Crystal record: NaLiBa5CaN2 (Amm2)

This crystal was derived from NaLiBa6N2 (P-6m2; itself made from NaBa3N by substitution) by replacing 16.7% of the Ba by Ca in an ordered pattern.

The geometry is from PBEsol (VASP, 520 eV cutoff) under symmetry constraints. Single-point runs followed with r2SCAN (VASP). Values from the machine-learned potential PET-OMAD-S follow a separate relaxation.

Computing times, on virtual CPUs of a shared server
Method | k-points | One run
PBEsol (VASP) | 4×4×5 | 3.8 min on 2 CPUs
r2SCAN (VASP) | 4×4×5 | 5.6 min on 4 CPUs
PET-OMAD-S | n/a | under 1 s on 1 CPU
One run is the wall time to compute the 10-atom cell from scratch, at fixed geometry with those k-points, plus any analysis of its bands, orbitals and charges, which differs between methods.

The density of states is a broadened average over interpolated bands, and can be 20% or more from the value at the Fermi level itself.

data_NaLiBa5CaN2
_symmetry_space_group_name_H-M 'Amm2'
_symmetry_Int_Tables_number 38
_cell_length_a 6.712
_cell_length_b 8.24
_cell_length_c 13.83
_cell_angle_alpha 90
_cell_angle_beta 90
_cell_angle_gamma 90
loop_
_atom_site_label
_atom_site_fract_x
_atom_site_fract_y
_atom_site_fract_z
Li1 0.5 0 0.6719
N1 0.2543 0 0.3302
Na1 0 0 0.9921
Ca1 0.5 0 0.2078
Ba1 0 0.2171 0.2493
Ba2 0.5 0.2261 0.4125
Ba3 0 0 0.4775

Formation energy (eV/atom): PBEsol gives −0.330, PET-OMAD-S gives −0.331
Volume per atom (Å³): PBEsol gives 38.24, PET-OMAD-S gives 37.99
Density of states within 0.4 eV of E_F (states/eV per atom): PBEsol gives 0.76, r2SCAN gives 0.69

It has no band gap in PBEsol.

At 0 K, PET-OMAD-S finds almost no stiffness against one strain. Its PBEsol energy of mixing from NaLiBa6N2 and NaLiCa6N2 in the P-6m2 structure is +9 meV/atom.